Crystal record: Ti2V3Si4 (P21/c)

The starting structure is a calculated one from the Alexandria database (agm005677664).

The geometry is from r2SCAN (our DFT code, 500 eV cutoff) under symmetry constraints. Single-point runs followed with the hybrid HSE06 (our DFT code). Values from PBEsol (our DFT code) follow a separate relaxation.

Computing times, on virtual CPUs of a shared AMD EPYC server
Method | k-points | One run
r2SCAN (our DFT code) | 6×5×6 | 2.1 min on 2 CPUs
r2SCAN (VASP) | 6×5×6 | not given
PBEsol (our DFT code) | 6×5×6 | 1.9 min on 1 CPU
r2SCAN (our DFT code, second run) | 6×5×6 | 78 s on 2 CPUs
HSE06 (our DFT code) | 6×5×6 | 3 min on 8 CPUs
HISS (our DFT code) | 6×5×6 | 2.9 min on 8 CPUs
PBEsol+DMFT (w2dynamics) | 6×6×6 | not given
One run is the wall time to compute the 18-atom cell from scratch, at fixed geometry with those k-points, plus any analysis of its bands, orbitals and charges, which differs between methods. DMFT's k-points and times are for primitive cells, which can have fewer atoms, and one run covers its bands and all the iterations of its loop.

HSE06 tends to make a metal's bands too wide and its moments too large, so a GGA is often nearer to measurement. The density of states is a broadened average over interpolated bands, and can be 20% or more from the value at the Fermi level itself.

Property | r2SCAN | HSE06 | PBEsol
Formation energy (eV/atom) | −0.756 | n/a | −0.788
Volume per atom (Å³) | 13.70 | n/a | 13.51
Bulk modulus (GPa) | n/a | n/a | 182
Density of states within 0.4 eV of E_F (states/eV per atom) | 0.49 | 0.36 | 0.54
Shear modulus (GPa) | n/a | n/a | 120

It has no band gap in r2SCAN, and the states at the Fermi level are mainly V d and Ti d. It has none in HSE06 or HISS either. Dynamical mean-field theory (PBEsol+DMFT in w2dynamics; U = 3.7 eV and J = 0.57 eV on Ti d; U = 4.9 eV and J = 0.64 eV on V d) describes the paramagnet at 600 K. Such results depend on U and J. The paramagnet is a Fermi liquid. It has a mass enhancement of 1.2 and no large unscreened d moment.

At 0 K, PBEsol finds no imaginary vibration at the zone centre.

The crystal is monoclinic (P21/c). Its primitive cell in POSCAR format:
Ti2V3Si4
1.0
6.4433 0 -0.0013
0 6.4361 0
-2.131 0 5.9456
Si Ti V
8 4 6
Direct
0.0104 0.6292 0.1332
0.9896 0.3708 0.8668
0.9896 0.1292 0.3668
0.0104 0.8708 0.6332
0.4235 0.0359 0.1469
0.5765 0.9641 0.8531
0.5765 0.5359 0.3531
0.4235 0.4641 0.6469
0.3123 0.6698 0.9417
0.6877 0.3302 0.0583
0.6877 0.1698 0.5583
0.3123 0.8302 0.4417
0 0.5 0.5
0 0 0
0.2472 0.1762 0.7543
0.7528 0.8238 0.2457
0.7528 0.6762 0.7457
0.2472 0.3238 0.2543